Relaxed structures: AgCu2Sn

Biaxial strain was applied to AgCu2Sn in the (001) plane. Positive strain is tensile. Indices refer to the conventional cell of the ordered crystal (Pmn21). The atoms and the rest of the lattice relaxed, so that the only stress is the imposed one.

AgCu2Sn (Pmn21), -1% biaxial strain in the (001) plane, relaxed in PBEsol (GPAW):
{"group": "Pmn2_1", "cell": {"a": 4.393, "b": 4.975, "c": 5.582}, "sites": [["Ag", "2a", 0, 0.8583, 0.2489], ["Cu", "2a", 0, 0.3173, 0.5012], ["Cu", "2a", 0, 0.8229, 0.7495], ["Sn", "2a", 0, 0.3514, 0.0004]]}

AgCu2Sn (Pmn21), -0.5% biaxial strain in the (001) plane, relaxed in PBEsol (GPAW):
{"group": "Pmn2_1", "cell": {"a": 4.415, "b": 5.0, "c": 5.545}, "sites": [["Ag", "2a", 0, 0.8591, 0.249], ["Cu", "2a", 0, 0.317, 0.5015], ["Cu", "2a", 0, 0.8234, 0.7492], ["Sn", "2a", 0, 0.3523, 0.0003]]}

AgCu2Sn (Pmn21), +0.5% biaxial strain in the (001) plane, relaxed in PBEsol (GPAW):
{"group": "Pmn2_1", "cell": {"a": 4.46, "b": 5.05, "c": 5.486}, "sites": [["Ag", "2a", 0, 0.8605, 0.2489], ["Cu", "2a", 0, 0.3158, 0.502], ["Cu", "2a", 0, 0.8241, 0.7488], ["Sn", "2a", 0, 0.354, 0.0003]]}

AgCu2Sn (Pmn21), +1% biaxial strain in the (001) plane, relaxed in PBEsol (GPAW):
{"group": "Pmn2_1", "cell": {"a": 4.482, "b": 5.075, "c": 5.462}, "sites": [["Ag", "2a", 0, 0.8612, 0.2489], ["Cu", "2a", 0, 0.315, 0.5022], ["Cu", "2a", 0, 0.8243, 0.7486], ["Sn", "2a", 0, 0.3548, 0.0003]]}

AgCu2Sn (Pmn21), +1% biaxial strain in the (001) plane, other dimensions held, relaxed in PBEsol (GPAW):
{"group": "Pmn2_1", "cell": {"a": 4.482, "b": 5.075, "c": 5.514}, "sites": [["Ag", "2a", 0, 0.8609, 0.2488], ["Cu", "2a", 0, 0.3145, 0.5023], ["Cu", "2a", 0, 0.8237, 0.7486], ["Sn", "2a", 0, 0.3543, 0.0003]]}
